Computed properties of CuP2VSe6 (C2)

CuP2VSe6 was modelled from AgP2VSe6 (C2) by replacing Ag by Cu.

How was it computed?
We optimised the atoms and lattice with plane-wave rev-vdW-DF2 in VASP, keeping the symmetry.

Computing times, on virtual CPUs of a shared Intel Xeon server
Method | k-points | One run
rev-vdW-DF2 (VASP) | 6×6×5 | 2.6 min on 8 CPUs
rSCAN (VASP) | 6×6×5 | 15 min on 8 CPUs
HSEsol (VASP) | 4×4×3 | 19 min on 16 CPUs
One run is the wall time to compute the 10-atom cell from scratch, at fixed geometry with those k-points, plus any analysis of its bands, orbitals and charges, which differs between methods.

The formation energy's elemental references include orthorhombic P. The density of states is a broadened average over interpolated bands, and can be 20% or more from the value at the Fermi level itself. The spins were started parallel, and another order may lie lower. A review of the runs doubts the density of states, as the average over energy may be far from the value at the Fermi level itself, and can even change the other way.

Where are the atoms?
data_CuP2VSe6
_symmetry_space_group_name_H-M 'C2'
_symmetry_Int_Tables_number 5
_cell_length_a 6.266
_cell_length_b 10.858
_cell_length_c 6.821
_cell_angle_alpha 90
_cell_angle_beta 107.86
_cell_angle_gamma 90
loop_
_atom_site_label
_atom_site_fract_x
_atom_site_fract_y
_atom_site_fract_z
P1 0.0565 0.0036 0.1704
V1 0 0.6715 0
Se1 0.2509 0.3272 0.7486
Se2 0.2654 0.1754 0.2497
Se3 0.2337 0.5086 0.2482
Cu1 0 0.3321 0

What does the calculation predict?
Formation energy (eV/atom): rev-vdW-DF2 gives −0.224
Spin moment per atom (μB): rev-vdW-DF2 gives 0.20
Volume per atom (Å³): rev-vdW-DF2 gives 22.08
Density of states at E_F (states/eV per atom): rev-vdW-DF2 gives 0.48

It has no band gap in rev-vdW-DF2, and the states at the Fermi level are mainly V d and Se p.